Relaxed structures: Ba3Sb2P

The amount of Sn in Ba3Sb2P was varied, by putting it in place of one Sb atom in cells of 36, 24 and 12 atoms. In each cell the atoms and the lattice relaxed.

Ba3Sb2P (P-62m), relaxed in SCAN (VASP):
{"group": "P-62m", "cell": {"a": 9.01, "c": 6.777}, "sites": [["Ba", "3f", 0, 0.2907, 0], ["Ba", "3g", 0, 0.6627, 0.5], ["P", "2e", 0, 0, 0.3307], ["Sb", "4h", "1/3", "2/3", 0.2131]]}

Ba3Sb2P (P-62m), relaxed in HSE06 (our DFT code):
{"group": "P-62m", "cell": {"a": 9.006, "c": 6.774}, "sites": [["Ba", "3f", 0, 0.2916, 0], ["Ba", "3g", 0, 0.6638, 0.5], ["P", "2e", 0, 0, 0.3309], ["Sb", "4h", "1/3", "2/3", 0.2122]]}

Ba3Sb2P (P-62m), relaxed in LC-ωPBE (our DFT code):
{"group": "P-62m", "cell": {"a": 8.965, "c": 6.735}, "sites": [["Ba", "3f", 0, 0.2922, 0], ["Ba", "3g", 0, 0.6634, 0.5], ["P", "2e", 0, 0, 0.3306], ["Sb", "4h", "1/3", "2/3", 0.2106]]}

Sn substituting for Sb in Ba3Sb2P (P-62m), 8.33% Sn, spin-polarized, relaxed in r2SCAN (our DFT code):
{"group": "R3", "cell": {"a": 15.634, "c": 20.434}, "sites": [["Ba", "9b", 0.0939, 0.5692, 0.0004], ["Ba", "9b", 0.0967, 0.8607, 0.6667], ["Ba", "9b", 0.0967, 0.5696, 0.6667], ["Ba", "9b", 0.2198, 0.108, 0.4998], ["Ba", "9b", 0.2206, 0.108, 0.8337], ["Ba", "9b", 0.2207, 0.4445, 0.8325], ["P", "9b", 0.0001, 0.6661, 0.2228], ["P", "9b", 0.0003, 0.6659, 0.1105], ["Sb", "3a", 0, 0, 0.0712], ["Sb", "3a", 0, 0, 0.403], ["Sb", "3a", 0, 0, 0.5964], ["Sb", "3a", 0, 0, 0.7381], ["Sb", "3a", 0, 0, 0.9296], ["Sb", "9b", 0.0001, 0.3334, 0.404], ["Sb", "9b", 0.0004, 0.3333, 0.2627], ["Sn", "3a", 0, 0, 0.2627]]}

Sn substituting for Sb in Ba3Sb2P (P-62m), 8.33% Sn, spin-polarized, relaxed in PBEsol (our DFT code):
{"group": "R3", "cell": {"a": 15.434, "c": 19.951}, "sites": [["Ba", "9b", 0.0945, 0.5692, 0], ["Ba", "9b", 0.0963, 0.8603, 0.6668], ["Ba", "9b", 0.0966, 0.5697, 0.6668], ["Ba", "9b", 0.2201, 0.1088, 0.4996], ["Ba", "9b", 0.221, 0.1087, 0.8335], ["Ba", "9b", 0.221, 0.4439, 0.8328], ["P", "9b", 0.0002, 0.6658, 0.2237], ["P", "9b", 0.0004, 0.6659, 0.1097], ["Sb", "3a", 0, 0, 0.0731], ["Sb", "3a", 0, 0, 0.4047], ["Sb", "3a", 0, 0, 0.5949], ["Sb", "3a", 0, 0, 0.7396], ["Sb", "3a", 0, 0, 0.9284], ["Sb", "9b", 0, 0.3329, 0.5945], ["Sb", "9b", 0.0002, 0.3334, 0.7387], ["Sn", "3a", 0, 0, 0.2607]]}

Sn substituting for Sb in Ba3Sb2P (P-62m), 8.33% Sn, spin-polarized, relaxed in HSE06 (VASP):
{"group": "R3", "cell": {"a": 15.604, "c": 20.263}, "sites": [["Ba", "9b", 0.0939, 0.5685, 0.0004], ["Ba", "9b", 0.0972, 0.569, 0.6668], ["Ba", "9b", 0.0973, 0.8619, 0.6666], ["Ba", "9b", 0.2202, 0.1089, 0.4997], ["Ba", "9b", 0.2207, 0.4432, 0.8323], ["Ba", "9b", 0.2208, 0.1088, 0.8339], ["P", "9b", 0.0001, 0.6661, 0.2229], ["P", "9b", 0.0002, 0.6657, 0.1103], ["Sb", "3a", 0, 0, 0.0722], ["Sb", "3a", 0, 0, 0.4032], ["Sb", "3a", 0, 0, 0.596], ["Sb", "3a", 0, 0, 0.7386], ["Sb", "3a", 0, 0, 0.9295], ["Sb", "9b", 0, 0.3339, 0.9288], ["Sb", "9b", 0.0002, 0.3334, 0.4046], ["Sn", "3a", 0, 0, 0.2618]]}

Sn substituting for Sb in Ba3Sb2P (P-62m), 12.5% Sn, spin-polarized, relaxed in r2SCAN (our DFT code):
24
Lattice="9.0197 0 0 -4.5098 7.8113 0 0 0 13.6685" pbc="T T T"
Sb 4.51 2.604 1.429
Sn 0 5.208 1.436
P 0 0 2.28
Ba 5.981 0.017 3.433
Ba 1.534 2.623 3.433
Ba 6.015 5.172 3.433
P 0 0 4.574
Sb 4.51 2.604 5.411
Sb 0 5.208 5.371
Ba -1.305 2.268 6.835
Ba 3.198 5.547 6.835
Ba -1.893 7.807 6.835
Sb 4.51 2.604 8.29
Sb 0 5.208 8.257
P 0 0 9.096
Ba 1.51 2.652 10.249
Ba -2.969 5.177 10.249
Ba 1.458 7.793 10.249
P 0 0 11.389
Sb 4.51 2.604 12.216
Sb 0 5.208 12.243
Ba 2.59 0.03 13.661
Ba 7.698 2.228 13.661
Ba 3.241 5.553 13.661

Sn substituting for Sb in Ba3Sb2P (P-62m), 12.5% Sn, spin-polarized, relaxed in PBEsol (our DFT code):
24
Lattice="8.8945 0 0 -4.4472 7.7029 0 0 0 13.3739" pbc="T T T"
Sb 4.447 2.568 1.42
Sn 0 5.135 1.437
P 0 0 2.216
Ba 5.905 0.018 3.356
Ba 1.511 2.58 3.356
Ba 5.926 5.104 3.356
P 0 0 4.49
Sb 0 5.135 5.225
Sb 4.447 2.568 5.274
Ba -1.284 2.233 6.687
Ba 3.155 5.475 6.687
Ba -1.872 7.698 6.687
Sb 4.447 2.568 8.139
Sb 0 5.135 8.101
P 0 0 8.882
Ba 1.485 2.608 10.032
Ba -2.931 5.113 10.032
Ba 1.446 7.685 10.032
P 0 0 11.155
Sb 4.447 2.568 11.926
Sb 0 5.135 11.954
Ba 2.553 0.026 13.369
Ba 7.595 2.198 13.369
Ba 3.194 5.479 13.369

Sn substituting for Sb in Ba3Sb2P (P-62m), 12.5% Sn, spin-polarized, relaxed in HSE06 (VASP):
24
Lattice="9.0068 0 0 -4.5034 7.8002 0 0 0 13.5758" pbc="T T T"
Sb 4.503 2.6 1.427
Sn 0 5.2 1.439
P 0 0 2.26
Ba 5.988 0.021 3.415
Ba 1.528 2.604 3.415
Ba 5.994 5.175 3.415
P 0 0 4.545
Sb 0 5.2 5.324
Sb 4.503 2.6 5.367
Ba -1.311 2.28 6.79
Ba 3.184 5.525 6.79
Ba -1.873 7.795 6.79
Sb 4.503 2.6 8.243
Sb 0 5.2 8.208
P 0 0 9.034
Ba 1.5 2.639 10.176
Ba -2.968 5.182 10.176
Ba 1.468 7.78 10.176
P 0 0 11.315
Sb 4.503 2.6 12.12
Sb 0 5.2 12.159
Ba 2.598 0.038 13.563
Ba 7.675 2.231 13.563
Ba 3.237 5.531 13.563

Sn substituting for Sb in Ba3Sb2P (P-62m), 25% Sn, spin-polarized, relaxed in r2SCAN (our DFT code):
12
Lattice="0 0 6.8482 9.0285 0 0 -4.5142 7.8189 0" pbc="T T T"
Sb 4.514 2.606 1.442
Sn 0 5.213 1.419
P 0 0 2.28
Ba 5.98 0 3.438
Ba 1.524 2.64 3.438
Ba -2.99 5.179 3.438
P 0 0 4.57
Sb 4.514 2.606 5.41
Sb 0 5.213 5.404
Ba 2.595 0.03 6.841
Ba 7.705 2.232 6.841
Ba 3.243 5.557 6.841

Sn substituting for Sb in Ba3Sb2P (P-62m), 25% Sn, spin-polarized, relaxed in PBEsol (our DFT code):
12
Lattice="0 0 6.7054 8.8976 0 0 -4.4488 7.7056 0" pbc="T T T"
Sb 4.449 2.569 1.435
Sn 0 5.137 1.417
P 0 0 2.216
Ba 5.899 -0.001 3.367
Ba 1.499 2.597 3.367
Ba -2.949 5.109 3.367
P 0 0 4.487
Sb 4.449 2.569 5.275
Sb 0 5.137 5.264
Ba 2.552 0.026 6.699
Ba 7.599 2.198 6.699
Ba 3.195 5.482 6.699

Sn substituting for Sb in Ba3Sb2P (P-62m), 25% Sn, spin-polarized, relaxed in SCAN (VASP):
12
Lattice="0 0 6.8049 9.0183 0 0 -4.5091 7.8101 0" pbc="T T T"
Sb 4.509 2.603 1.446
Sn 0 5.207 1.428
P 0 0 2.257
Ba 1.518 2.636 3.415
Ba -2.985 5.177 3.415
Ba 1.467 7.807 3.415
P 0 0 4.546
Sb 4.509 2.603 5.363
Sb 0 5.207 5.367
Ba 2.598 0.029 6.795
Ba 7.694 2.235 6.795
Ba 3.236 5.546 6.795

Sn substituting for Sb in Ba3Sb2P (P-62m), 25% Sn, spin-polarized, relaxed in HSE06 (our DFT code):
12
Lattice="0 0 6.8003 9.0258 0 0 -4.5129 7.8165 0" pbc="T T T"
Sb 4.513 2.606 1.439
Sn 0 5.211 1.417
P 0 0 2.258
Ba 5.993 0.004 3.415
Ba 1.52 2.624 3.415
Ba 6.025 5.188 3.415
P 0 0 4.544
Sb 4.513 2.606 5.365
Sb 0 5.211 5.358
Ba 2.605 0.035 6.791
Ba 7.693 2.238 6.791
Ba 3.241 5.543 6.791

Sn substituting for Sb in Ba3Sb2P (P-62m), 25% Sn, spin-polarized, relaxed in LC-ωPBE (our DFT code):
12
Lattice="0 0 6.7194 9.0112 0 0 -4.5056 7.8039 0" pbc="T T T"
Sb 4.506 2.601 1.421
Sn 0 5.203 1.39
P 0 0 2.223
Ba 5.985 0.008 3.371
Ba 1.52 2.617 3.371
Ba 6.011 5.179 3.371
P 0 0 4.5
Sb 4.506 2.601 5.305
Sb 0 5.203 5.305
Ba 2.61 0.044 6.712
Ba 7.668 2.238 6.712
Ba 3.239 5.522 6.712
